Triclinic Ca2CrP3 from first principles

Ca2CrP3 was derived from Ca2CrN3 (P-1) by replacing N by P.

Structure relaxed by PBEsol in our DFT code. Relaxed separately: r2SCAN (our DFT code) and the hybrid HSE06 (our DFT code).

Computing times, on virtual CPUs of a shared AMD EPYC server
Method | k-points | One run
PBEsol (our DFT code) | 6×5×5 | 66 s on 1 CPU
r2SCAN (our DFT code) | 6×5×5 | 76 s on 1 CPU
HSE06 (our DFT code) | 6×5×5 | 85 s on 6 CPUs
HSE06 (VASP) | 3×3×3 | not given
PBEsol+DMFT (w2dynamics) | 6×6×6 | not given
One run is the wall time to compute the 12-atom cell from scratch, at fixed geometry with those k-points, plus any analysis of its bands, orbitals and charges, which differs between methods. DMFT's k-points and times are for primitive cells, which can have fewer atoms, and one run covers its bands and all the iterations of its loop.

The cell's proportions changed by 33% as it relaxed. A machine-learned potential finds that this structure, once disturbed, distorts and gains at least 16 meV per atom. The properties listed below are for a state with no moment on Cr. The formation energy's elemental references include orthorhombic P. HSE06 tends to make a metal's bands too wide and its moments too large, so a GGA is often nearer to measurement. The density of states is a broadened average over interpolated bands, and can be 20% or more from the value at the Fermi level itself.

{"space_group": "P-1 (No. 2)", "abc_angstrom": [5.814, 5.964, 7.474], "angles": [98.11, 108.56, 105.17], "sites": [["P", "2i", 0.1544, 0.3452, 0.2322], ["P", "2i", 0.7462, 0.0932, 0.5049], ["P", "2i", 0.2792, 0.2356, 0.9645], ["Ca", "2i", 0.2815, 0.8195, 0.1269], ["Ca", "2i", 0.2872, 0.5036, 0.6676], ["Cr", "2i", 0.951, 0.0323, 0.3131]]}

At 0 K, PBEsol finds no imaginary vibration at the zone centre.

Method | Formation energy (eV/atom) | Volume per atom (Å³) | Bulk modulus (GPa) | Density of states within 0.4 eV of E_F (states/eV per atom)
PBEsol | −0.808 | 19.16 | 52 | 0.47
r2SCAN | −0.848 | 20.47 | 52 | 0.38
HSE06 | −0.626 | 20.32 | n/a | n/a

It has no band gap in PBEsol, and the states at the Fermi level are mainly Cr d and P p. The hybrid HISS in our DFT code has no result, as it relaxes the crystal to another structure. The machine-learned potential MACE-MPA-0 has no result, as it relaxes the crystal to another structure. Dynamical mean-field theory (PBEsol+DMFT in w2dynamics; U = 5.7 eV and J = 0.7 eV on Cr d; a static U of 2 eV on P p) describes the paramagnet at 600 K. Such results depend on U and J, and some true Mott insulators stay metals. The paramagnet is a Fermi liquid. It has a mass enhancement of 1.5 and no large unscreened d moment.